Ta3Nb3Ti2N8 (P3m1)

This crystal was built from Ta3Nb3V2N8 (P3m1; itself made from NbN by substitution) by replacing V by Ti.

VASP relaxed the cell in PBEsol, with PBE PAW potentials (N, Ti_sv, Nb_sv, Ta_pv), a 520 eV cutoff, Gaussian smearing of 0.1 eV. A copy was also relaxed with the machine-learned potential MACE-MPA-0.

Computing times, on virtual CPUs of a shared server
Method | k-points | One run
PBEsol (VASP) | 12×12×1 | 2.6 min on 2 CPUs
MACE-MPA-0 | n/a | under 1 s on 1 CPU
One run is the wall time to compute the 16-atom cell from scratch, at fixed geometry with those k-points, plus any analysis of its bands, orbitals and charges, which differs between methods.

The density of states is a broadened average over interpolated bands, and can be 20% or more from the value at the Fermi level itself.

The crystal is trigonal (P3m1). Its primitive cell in extended XYZ format, in Å:
16
Lattice="1.4596 -2.5281 0 -2.9192 0 0 0 0 -22.5204" pbc="T T T"
N 0 -1.685 -0.009
N 0 -1.685 -2.814
N 0 -1.685 -5.543
N 0 -1.685 -8.375
N 0 -1.685 -11.237
N 0 -1.685 -14.09
N 0 -1.685 -16.962
N 0 -1.685 -19.791
Ti 0 0 -4.178
Ti 0 0 -21.167
Nb 0 0 -6.933
Nb 0 0 -9.794
Nb 0 0 -15.533
Ta 0 0 -1.412
Ta 0 0 -12.663
Ta 0 0 -18.402

At 0 K, MACE-MPA-0 finds no imaginary vibration in a supercell of 64 atoms.

Property | Method and value
Formation energy (eV/atom) | PBEsol gives −1.435, MACE-MPA-0 gives −1.181
Volume per atom (Å³) | PBEsol gives 10.39, MACE-MPA-0 gives 10.66
Bulk modulus (GPa) | MACE-MPA-0 gives 352
Density of states within 0.4 eV of E_F (states/eV per atom) | PBEsol gives 0.35

It has no band gap in PBEsol.